Relaxed structures: MoTe2

Shear strain was applied to MoTe2 between [1-100] and [0001]. The strain is the decrease of the right angle between them, in hundredths of a radian. Only the atoms relaxed in the strained cells.

MoTe2 (P63/mmc), relaxed in vdW-DF2 (SIESTA):
{"group": "P6_3/mmc", "cell": {"a": 3.749, "c": 15.003}, "sites": [["Mo", "2c", "1/3", "2/3", 0.25], ["Te", "4f", "1/3", "2/3", 0.6275]]}

MoTe2 (P63/mmc), +2.25% shear strain between [1-100] and [0001], relaxed in r2SCAN+rVV10 (our DFT code):
{"group": "C2/m", "cell": {"a": 6.136, "b": 3.542, "c": 14.182, "beta": 91.29}, "sites": [["Mo", "4i", 0.1652, 0.5, 0.25], ["Te", "4i", 0.1621, 0.5, 0.6234], ["Te", "4i", 0.1743, 0.5, 0.8765]]}

MoTe2 (P63/mmc), +2.25% shear strain between [1-100] and [0001], relaxed in rVV10 (our DFT code):
{"group": "C2/m", "cell": {"a": 6.233, "b": 3.598, "c": 14.225, "beta": 91.29}, "sites": [["Mo", "4i", 0.1656, 0.5, 0.25], ["Te", "4i", 0.1617, 0.5, 0.6217], ["Te", "4i", 0.1738, 0.5, 0.8783]]}

MoTe2 (P63/mmc), +2.25% shear strain between [1-100] and [0001], relaxed in vdW-DF2 (SIESTA):
{"group": "C2/m", "cell": {"a": 6.495, "b": 3.749, "c": 15.005, "beta": 91.29}, "sites": [["Mo", "4i", 0.1646, 0.5, 0.2498], ["Te", "4i", 0.1627, 0.5, 0.6276], ["Te", "4i", 0.1749, 0.5, 0.8727]]}

MoTe2 (P63/mmc), +4.5% shear strain between [1-100] and [0001], relaxed in r2SCAN+rVV10 (our DFT code):
{"group": "C2/m", "cell": {"a": 6.137, "b": 3.542, "c": 14.185, "beta": 92.58}, "sites": [["Mo", "4i", 0.16, 0.5, 0.2505], ["Te", "4i", 0.1611, 0.5, 0.6229], ["Te", "4i", 0.1857, 0.5, 0.876]]}

MoTe2 (P63/mmc), +4.5% shear strain between [1-100] and [0001], relaxed in rVV10 (our DFT code):
{"group": "C2/m", "cell": {"a": 6.234, "b": 3.598, "c": 14.228, "beta": 92.58}, "sites": [["Mo", "4i", 0.1609, 0.5, 0.2503], ["Te", "4i", 0.1603, 0.5, 0.6214], ["Te", "4i", 0.1848, 0.5, 0.878]]}

MoTe2 (P63/mmc), +4.5% shear strain between [1-100] and [0001], relaxed in vdW-DF2 (SIESTA):
{"group": "C2/m", "cell": {"a": 6.496, "b": 3.749, "c": 15.007, "beta": 92.58}, "sites": [["Mo", "4i", 0.1579, 0.5, 0.2504], ["Te", "4i", 0.1631, 0.5, 0.6271], ["Te", "4i", 0.1877, 0.5, 0.8721]]}

MoTe2 (P63/mmc), +6.75% shear strain between [1-100] and [0001], relaxed in r2SCAN+rVV10 (our DFT code):
{"group": "C2/m", "cell": {"a": 6.139, "b": 3.542, "c": 14.189, "beta": 93.87}, "sites": [["Mo", "4i", 0.147, 0.5, 0.2518], ["Te", "4i", 0.1676, 0.5, 0.6217], ["Te", "4i", 0.2052, 0.5, 0.8748]]}

MoTe2 (P63/mmc), +6.75% shear strain between [1-100] and [0001], relaxed in rVV10 (our DFT code):
{"group": "C2/m", "cell": {"a": 6.236, "b": 3.598, "c": 14.232, "beta": 93.87}, "sites": [["Mo", "4i", 0.1479, 0.5, 0.2513], ["Te", "4i", 0.1668, 0.5, 0.6204], ["Te", "4i", 0.2043, 0.5, 0.8769]]}

MoTe2 (P63/mmc), +6.75% shear strain between [1-100] and [0001], relaxed in vdW-DF2 (SIESTA):
{"group": "C2/m", "cell": {"a": 6.498, "b": 3.749, "c": 15.012, "beta": 93.87}, "sites": [["Mo", "4i", 0.1461, 0.5, 0.251], ["Te", "4i", 0.1685, 0.5, 0.6263], ["Te", "4i", 0.2059, 0.5, 0.8716]]}
